Relaxed structures: Nb2Mo2S3Se5

In Nb2Mo2S3Se5, one Se atom in 15 (site 2 of 5) was replaced by As, Sb or Te. All runs used one cell of 36 atoms, in which the atoms and the lattice relaxed.

Nb2Mo2S3Se5 (P3m1), relaxed in r2SCAN+rVV10:
{"group": "P3m1", "cell": {"a": 3.337, "c": 25.462}, "sites": [["Mo", "1a", 0, 0, 0.1258], ["Mo", "1a", 0, 0, 0.6205], ["Nb", "1c", "2/3", "1/3", 0.3718], ["Nb", "1c", "2/3", "1/3", 0.8796], ["S", "1a", 0, 0, 0.3119], ["S", "1a", 0, 0, 0.9394], ["S", "1c", "2/3", "1/3", 0.5622], ["Se", "1a", 0, 0, 0.4398], ["Se", "1a", 0, 0, 0.8116], ["Se", "1c", "2/3", "1/3", 0.0612], ["Se", "1c", "2/3", "1/3", 0.1904], ["Se", "1c", "2/3", "1/3", 0.6858]]}

As substituting for Se (site 2 of 5) in Nb2Mo2S3Se5 (P3m1), 1 in 15, relaxed in r2SCAN+rVV10:
{"group": "P31m", "cell": {"a": 5.791, "c": 25.29}, "sites": [["As", "1a", 0, 0, 0.313], ["Mo", "3c", 0, 0.3323, 0.3794], ["Mo", "3c", 0, 0.3333, 0.8746], ["Nb", "1a", 0, 0, 0.1216], ["Nb", "1a", 0, 0, 0.6271], ["Nb", "2b", "1/3", "2/3", 0.122], ["Nb", "2b", "1/3", "2/3", 0.627], ["S", "1a", 0, 0, 0.4369], ["S", "2b", "1/3", "2/3", 0.4369], ["S", "3c", 0, 0.3334, 0.6872], ["S", "3c", 0, 0.3337, 0.0616], ["Se", "1a", 0, 0, 0.8096], ["Se", "1a", 0, 0, 0.9395], ["Se", "2b", "1/3", "2/3", 0.3137], ["Se", "2b", "1/3", "2/3", 0.8096], ["Se", "2b", "1/3", "2/3", 0.9395], ["Se", "3c", 0, 0.3324, 0.1901], ["Se", "3c", 0, 0.3333, 0.5587]]}

As substituting for Se (site 2 of 5) in Nb2Mo2S3Se5 (P3m1), 1 in 15, relaxed in rVV10:
{"group": "P31m", "cell": {"a": 5.869, "c": 25.319}, "sites": [["As", "1a", 0, 0, 0.3118], ["Mo", "3c", 0, 0.3328, 0.3796], ["Mo", "3c", 0, 0.3333, 0.8747], ["Nb", "1a", 0, 0, 0.1213], ["Nb", "1a", 0, 0, 0.6273], ["Nb", "2b", "1/3", "2/3", 0.1218], ["Nb", "2b", "1/3", "2/3", 0.6272], ["S", "1a", 0, 0, 0.4375], ["S", "2b", "1/3", "2/3", 0.4377], ["S", "3c", 0, 0.3334, 0.688], ["S", "3c", 0, 0.3339, 0.0608], ["Se", "1a", 0, 0, 0.8085], ["Se", "1a", 0, 0, 0.9407], ["Se", "2b", "1/3", "2/3", 0.3127], ["Se", "2b", "1/3", "2/3", 0.8085], ["Se", "2b", "1/3", "2/3", 0.9407], ["Se", "3c", 0, 0.3321, 0.191], ["Se", "3c", 0, 0.3332, 0.5577]]}

Sb substituting for Se (site 2 of 5) in Nb2Mo2S3Se5 (P3m1), 1 in 15, relaxed in r2SCAN+rVV10:
{"group": "P31m", "cell": {"a": 5.805, "c": 25.429}, "sites": [["Mo", "3c", 0, 0.3333, 0.8738], ["Mo", "3c", 0, 0.34, 0.3833], ["Nb", "1a", 0, 0, 0.1195], ["Nb", "1a", 0, 0, 0.6281], ["Nb", "2b", "1/3", "2/3", 0.1196], ["Nb", "2b", "1/3", "2/3", 0.628], ["S", "1a", 0, 0, 0.4369], ["S", "2b", "1/3", "2/3", 0.4406], ["S", "3c", 0, 0.3332, 0.0597], ["S", "3c", 0, 0.3335, 0.6877], ["Sb", "1a", 0, 0, 0.3069], ["Se", "1a", 0, 0, 0.8093], ["Se", "1a", 0, 0, 0.9382], ["Se", "2b", "1/3", "2/3", 0.317], ["Se", "2b", "1/3", "2/3", 0.8093], ["Se", "2b", "1/3", "2/3", 0.9383], ["Se", "3c", 0, 0.3331, 0.5601], ["Se", "3c", 0, 0.3333, 0.1873]]}

Sb substituting for Se (site 2 of 5) in Nb2Mo2S3Se5 (P3m1), 1 in 15, relaxed in rVV10:
{"group": "P31m", "cell": {"a": 5.881, "c": 25.511}, "sites": [["Mo", "3c", 0, 0.3333, 0.8739], ["Mo", "3c", 0, 0.3397, 0.3834], ["Nb", "1a", 0, 0, 0.119], ["Nb", "1a", 0, 0, 0.6286], ["Nb", "2b", "1/3", "2/3", 0.1192], ["Nb", "2b", "1/3", "2/3", 0.6284], ["S", "1a", 0, 0, 0.4376], ["S", "2b", "1/3", "2/3", 0.4413], ["S", "3c", 0, 0.3333, 0.0588], ["S", "3c", 0, 0.3335, 0.6886], ["Sb", "1a", 0, 0, 0.3054], ["Se", "1a", 0, 0, 0.8084], ["Se", "1a", 0, 0, 0.9394], ["Se", "2b", "1/3", "2/3", 0.316], ["Se", "2b", "1/3", "2/3", 0.8084], ["Se", "2b", "1/3", "2/3", 0.9394], ["Se", "3c", 0, 0.333, 0.5595], ["Se", "3c", 0, 0.3334, 0.1879]]}

Te substituting for Se (site 2 of 5) in Nb2Mo2S3Se5 (P3m1), 1 in 15, relaxed in r2SCAN+rVV10:
{"group": "P31m", "cell": {"a": 5.797, "c": 25.559}, "sites": [["Mo", "3c", 0, 0.3333, 0.8734], ["Mo", "3c", 0, 0.3386, 0.3825], ["Nb", "1a", 0, 0, 0.1188], ["Nb", "1a", 0, 0, 0.629], ["Nb", "2b", "1/3", "2/3", 0.1183], ["Nb", "2b", "1/3", "2/3", 0.6289], ["S", "1a", 0, 0, 0.4387], ["S", "2b", "1/3", "2/3", 0.4408], ["S", "3c", 0, 0.3328, 0.059], ["S", "3c", 0, 0.3334, 0.6885], ["Se", "1a", 0, 0, 0.8093], ["Se", "1a", 0, 0, 0.9377], ["Se", "2b", "1/3", "2/3", 0.3173], ["Se", "2b", "1/3", "2/3", 0.8093], ["Se", "2b", "1/3", "2/3", 0.9377], ["Se", "3c", 0, 0.3332, 0.5614], ["Se", "3c", 0, 0.3345, 0.186], ["Te", "1a", 0, 0, 0.3089]]}

Te substituting for Se (site 2 of 5) in Nb2Mo2S3Se5 (P3m1), 1 in 15, relaxed in rVV10:
{"group": "P31m", "cell": {"a": 5.873, "c": 25.637}, "sites": [["Mo", "3c", 0, 0.3333, 0.8734], ["Mo", "3c", 0, 0.3384, 0.3829], ["Nb", "1a", 0, 0, 0.1185], ["Nb", "1a", 0, 0, 0.6292], ["Nb", "2b", "1/3", "2/3", 0.1179], ["Nb", "2b", "1/3", "2/3", 0.6292], ["S", "1a", 0, 0, 0.4396], ["S", "2b", "1/3", "2/3", 0.4417], ["S", "3c", 0, 0.3327, 0.0583], ["S", "3c", 0, 0.3334, 0.6892], ["Se", "1a", 0, 0, 0.8082], ["Se", "1a", 0, 0, 0.9387], ["Se", "2b", "1/3", "2/3", 0.3166], ["Se", "2b", "1/3", "2/3", 0.8082], ["Se", "2b", "1/3", "2/3", 0.9387], ["Se", "3c", 0, 0.3332, 0.5606], ["Se", "3c", 0, 0.3347, 0.1868], ["Te", "1a", 0, 0, 0.308]]}
